Computed properties of Ta3NbO5 (Cm)

Ta3NbO5 was modelled from Ta4N5 (I4/m) by replacing 25% of the Ta by Nb in an ordered pattern, then replacing N by O.

Method
The geometry is from r2SCAN (VASP, 520 eV cutoff) under symmetry constraints. Values from PBEsol (Quantum ESPRESSO) and the machine-learned potential MACE-MPA-0 follow a separate relaxation.

Computing times, on virtual CPUs of a shared Intel Xeon server
Method | k-points | One run
r2SCAN (VASP) | 9×9×9 | not given
r2SCAN (GPAW) | 9×9×9 | 30 min on 8 CPUs
PBEsol (Quantum ESPRESSO) | 9×9×9 | not given
OFR2 (VASP) | 9×9×9 | not given
MACE-MPA-0 | n/a | under 1 s on 1 CPU
PBEsol+DMFT (w2dynamics) | 10×10×10 | not given
One run is the wall time to compute the 9-atom cell from scratch, at fixed geometry with those k-points, plus any analysis of its bands, orbitals and charges, which differs between methods. DMFT's k-points and times are for primitive cells, which can have fewer atoms, and one run covers its bands and all the iterations of its loop.

The density of states is a broadened average over interpolated bands, and can be 20% or more from the value at the Fermi level itself.

Structure
{"space_group": "Cm (No. 8)", "abc_angstrom": [10.223, 4.048, 6.79], "angles": [90, 130.87, 90], "sites": [["O", "2a", 0.001, 0, 0.0043], ["O", "2a", 0.1924, 0, 0.5649], ["O", "2a", 0.8062, 0, 0.4299], ["O", "2a", 0.478, 0, 0.2981], ["O", "2a", 0.5224, 0, 0.7015], ["Nb", "2a", 0.0999, 0, 0.8022], ["Ta", "2a", 0.8997, 0, 0.1973], ["Ta", "2a", 0.7289, 0, 0.6818], ["Ta", "2a", 0.2715, 0, 0.3199]]}

Properties
Property | Method and value
Formation energy (eV/atom) | r2SCAN gives −2.095, PBEsol gives −1.974, MACE-MPA-0 gives −2.036
Volume per atom (Å³) | r2SCAN gives 11.80, PBEsol gives 11.55, MACE-MPA-0 gives 11.95
Bulk modulus (GPa) | MACE-MPA-0 gives 227
Density of states at E_F (states/eV per atom) | r2SCAN gives 0.30, PBEsol gives 0.28

It has no band gap in r2SCAN, and the states at the Fermi level are mainly Ta d and Nb d. Dynamical mean-field theory (PBEsol+DMFT in w2dynamics; U = 3.1 eV and J = 0.48 eV on Nb d; a static U of 8 eV on O p) describes the paramagnet at 600 K. Such results depend on U and J, and some true Mott insulators stay metals. The paramagnet is a Fermi liquid. It has a mass enhancement of 1.0 and no large unscreened d moment.

Stability
At 0 K, MACE-MPA-0 finds no imaginary vibration in a supercell of 72 atoms.